Tetragonal CrCu5 from first principles

This crystal was derived from CrNi5 (P4/mmm) by replacing Ni by Cu.

How was it computed?
Structure relaxed by PBEsol in the program VASP. Relaxed separately: the machine-learned potential MACE-MPA-0 and r2SCAN (VASP).

Computing times, on virtual CPUs of a shared Intel Xeon server
Method | k-points | One run
PBEsol (VASP) | 16×16×4 | not given
r2SCAN (VASP) | 16×16×4 | not given
mBEEF (VASP) | 16×16×4 | not given
MACE-MPA-0 | n/a | under 1 s on 1 CPU
PBEsol+DMFT (w2dynamics) | 20×20×4 | 4.2 min on 16 CPUs
One run is the wall time to compute the 6-atom cell from scratch, at fixed geometry with those k-points, plus any analysis of its bands, orbitals and charges, which differs between methods. DMFT's k-points and times are for primitive cells, which can have fewer atoms, and one run covers its bands and all the iterations of its loop.

The properties listed below are for a state without spin. A further run found that under PBEsol a magnetic state lies lower, so the missing moment comes from the set-up and isn't that functional's prediction. Bulk CrCu5 was computed without spin, since parallel spins gain little or nothing in it. At its relaxed geometry under PBEsol, an antiparallel start keeps its moments and ends about 155 meV per magnetic atom lower, so the moment, gap and stability given are not the ground state's. The density of states is a broadened average over interpolated bands, and can be 20% or more from the value at the Fermi level itself.

Where are the atoms?
data_CrCu5
_symmetry_space_group_name_H-M 'P4/mmm'
_symmetry_Int_Tables_number 123
_cell_length_a 2.46
_cell_length_b 2.46
_cell_length_c 11.195
_cell_angle_alpha 90
_cell_angle_beta 90
_cell_angle_gamma 90
loop_
_atom_site_label
_atom_site_fract_x
_atom_site_fract_y
_atom_site_fract_z
Cr1 0 0 0
Cu1 0.5 0.5 0.5
Cu2 0 0 0.3358
Cu3 0.5 0.5 0.17

What does the calculation predict?
Formation energy (eV/atom): PBEsol gives 0.122, MACE-MPA-0 gives 0.131, r2SCAN gives 0.180
Volume per atom (Å³): PBEsol gives 11.30, MACE-MPA-0 gives 12.04, r2SCAN gives 11.41
Bulk modulus (GPa): MACE-MPA-0 gives 126
Density of states at E_F (states/eV per atom): PBEsol gives 0.54, r2SCAN gives 0.53

It has no band gap in PBEsol, and the states at the Fermi level are mainly Cr d and Cu d. Dynamical mean-field theory (PBEsol+DMFT in w2dynamics; U = 4.5 eV and J = 0.7 eV on Cr d) describes the paramagnet at 600 K. Such results depend on U and J. The paramagnet is a Fermi liquid. It has a mass enhancement of 1.5 and unscreened d moments of up to 0.9 μB.

What is known of its stability?
At 0 K, MACE-MPA-0 finds no imaginary vibration at the zone centre. In PBEsol it is unstable against its elements, as long as it has no moment.